Monoclinic In5Ga2AsSb6 from first principles

The starting structure is that of InSb (F-43m), with 2/7 of the In replaced by Ga and 1/7 of the Sb replaced by As in one ordered arrangement.

How was it computed?
We optimised the atoms and lattice with plane-wave r2SCAN in our DFT code, keeping the symmetry. For comparison we relaxed it with PBEsol (our DFT code).

Computing times, on virtual CPUs of a shared Intel Xeon server
Method | k-points | One run
r2SCAN (our DFT code) | 6×6×3 | 5.3 min on 6 CPUs
r2SCAN (VASP) | 6×6×3 | not given
PBEsol (our DFT code) | 6×6×3 | 3.3 min on 4 CPUs
HSE06 (our DFT code) | 3×3×1 | 4 min on 2 CPUs
HSE06 (VASP) | 3×3×1 | not given
One run is the wall time to compute the 14-atom cell from scratch, at fixed geometry with those k-points, plus any analysis of its bands, orbitals and charges, which differs between methods. Semilocal runs correct the energies, forces and stresses of HSE06 (our DFT code) and HSE06 (VASP) for a coarse k-mesh, and a single run's time leaves them out.

The hardness isn't simulated, but is estimated as 0.151 times the shear modulus, by Teter's empirical rule. In tests on known covalent crystals, that was typically within 20% of the measured hardness, and at times 50% off. It leaves out the hardening of real samples by alloying, dopants and other defects.

Where are the atoms?
data_In5Ga2AsSb6
_symmetry_space_group_name_H-M 'Cm'
_symmetry_Int_Tables_number 8
_cell_length_a 19.597
_cell_length_b 4.507
_cell_length_c 11.031
_cell_angle_alpha 90
_cell_angle_beta 111.8
_cell_angle_gamma 90
loop_
_atom_site_label
_atom_site_fract_x
_atom_site_fract_y
_atom_site_fract_z
Ga1 0.2917 0 0.859
Ga2 0.7127 0 0.1323
As1 0.8505 0 0.8295
In1 0.9913 0 0.9914
In2 0.4209 0 0.2891
In3 0.8568 0 0.5918
In4 0.1439 0 0.4167
In5 0.5806 0 0.7196
Sb1 0.278 0 0.0929
Sb2 0.7189 0 0.3783
Sb3 0.1557 0 0.6801
Sb4 0.5727 0 0.9688
Sb5 0.9951 0 0.2495
Sb6 0.4314 0 0.551

What does the calculation predict?
Property | Method and value
Formation energy (eV/atom) | r2SCAN gives −0.234, PBEsol gives −0.082
Bulk modulus (GPa) | PBEsol gives 46
Vickers hardness estimate (GPa) | PBEsol gives 3.5
Shear modulus (GPa) | PBEsol gives 23

What is known of its stability?
At 0 K, PBEsol finds no imaginary vibration at the zone centre.